YSc2Cr9 (R-3m)

The starting structure is that of YFe3 (R-3m), with Fe replaced by Cr, and the Y on one of its sites replaced by Sc.

VASP relaxed the atoms and the lattice in PBE, with PBE PAW potentials (Sc_sv, Cr_pv, Y_sv), a 520 eV cutoff, Gaussian smearing of 0.1 eV and 6×6×6 k-points along the computed cell's own vectors. The spins are collinear and spin–orbit coupling is left out, so no moment has an orbital part. An atom's moment is the part within a sphere round it, so the atoms' moments needn't add up to the cell's.

Computing times, on virtual CPUs of a shared server
Method | k-points | Work | Runs | Total CPU time
PBE (VASP) | 6×6×6 | 1 cell of 12 atoms, relaxed | 7 | 17 h
A total includes any relaxation, mostly from another method's geometry, and further runs for band edges, spin states, other properties or references, whose cells and meshes can differ.

The PBE formation energy is against the pure elements, each relaxed by the same method, and has no fitted corrections. In a test on known compounds, such values lay typically 0.05 eV per atom from measured enthalpies, and over 0.18 in one case of ten.

The crystal is trigonal (R-3m). Its 12-atom cell in extended XYZ format, in Å:
12
Lattice="2.5747 4.4594 0 -2.5747 4.4594 0 0 -2.973 7.7516" pbc="T T T"
Sc 0 5.946 4.398
Sc 0 0 3.353
Cr 1.293 3.719 5.839
Cr 0 1.48 5.839
Cr -1.293 3.719 5.839
Cr -1.293 2.227 1.913
Cr 0 4.466 1.913
Cr 1.293 2.227 1.913
Cr 0 5.946 0
Cr 0 0 7.752
Cr 0 2.973 3.876
Y 0 0 0

Spin moments in μB, in the same order of atoms:
PBE: 0.00 0.00 0.00 0.00 0.00 0.00 0.00 0.00 0.00 0.00 0.00 0.00

Property | Method and value
Net spin moment of the 12-atom cell | PBE gives 0.00 μB
Formation energy | PBE gives 0.202 eV/atom
Volume | PBE gives 14.83 Å³ per atom

In PBE the state given has no atom with a moment of 0.1 μB or more, and no gap or one of under 0.1 eV. Its spins started with sizes of 3 μB on Cr. The crystal was first relaxed from a start with parallel spins, and two other patterns of signs were then tried at that geometry. Both ended with much the same moments as the first. An order that wasn't tried may lie lower. The relaxation kept the symmetry of the atoms and their starting spins. Any distortions of under 0.02 Å were then averaged out.

As the formation energy is positive, the crystal is unstable against its elements in this method.